Computed properties of YNi2Sb (P63/mmc)

This crystal was derived from YPd2Sb (P63/mmc) by replacing Pd by Ni.

Method
Structure relaxed by r2SCAN in the program VASP. Also run on that structure: the hybrid HSE06 (VASP). Relaxed separately: PBEsol (VASP) and the machine-learned potential PET-OMat-S.

Computing times, on virtual CPUs of a shared Intel Xeon server
Method | k-points | One run
r2SCAN (VASP) | 10×10×5 | 5.8 min on 2 CPUs
PBEsol (VASP) | 10×10×5 | 2.8 min on 1 CPU
MS0 (VASP) | 10×10×5 | 3 min on 12 CPUs
HSE06 (VASP) | 10×10×6 | 91 min on 16 CPUs
PET-OMat-S | n/a | under 1 s on 1 CPU
One run is the wall time to compute the 8-atom cell from scratch, at fixed geometry with those k-points, plus any analysis of its bands, orbitals and charges, which differs between methods. HSE06 (VASP) takes its exact exchange from every second k-point along each axis.

The properties listed below are for a state with no moment on Ni. HSE06 tends to make a metal's bands too wide and its moments too large, so a GGA is often nearer to measurement. The density of states is a broadened average over interpolated bands, and can be 20% or more from the value at the Fermi level itself.

Structure
The crystal is hexagonal (P63/mmc). Its primitive cell in fractional coordinates:
a, b, c = 4.269, 4.269, 8.859 Å; α, β, γ = 90°, 90°, 120°
Y 0.3333 0.6667 0.25
Y 0.6667 0.3333 0.75
Ni 0.3333 0.6667 0.5813
Ni 0.6667 0.3333 0.4187
Ni 0.6667 0.3333 0.0813
Ni 0.3333 0.6667 0.9187
Sb 0 0 0
Sb 0 0 0.5

Stability
At 0 K, PET-OMat-S finds no imaginary vibration in a supercell of 32 atoms.

Properties
Formation energy (eV/atom): r2SCAN gives −0.625, PBEsol gives −0.632, PET-OMat-S gives −0.592
Volume per atom (Å³): r2SCAN gives 17.48, PBEsol gives 16.98, PET-OMat-S gives 17.66
Bulk modulus (GPa): PET-OMat-S gives 109
Density of states at E_F (states/eV per atom): r2SCAN gives 0.71, HSE06 gives 0.47, PBEsol gives 0.73

It has no band gap in r2SCAN, and the states at the Fermi level are mainly Ni d. It has none in HSE06 either.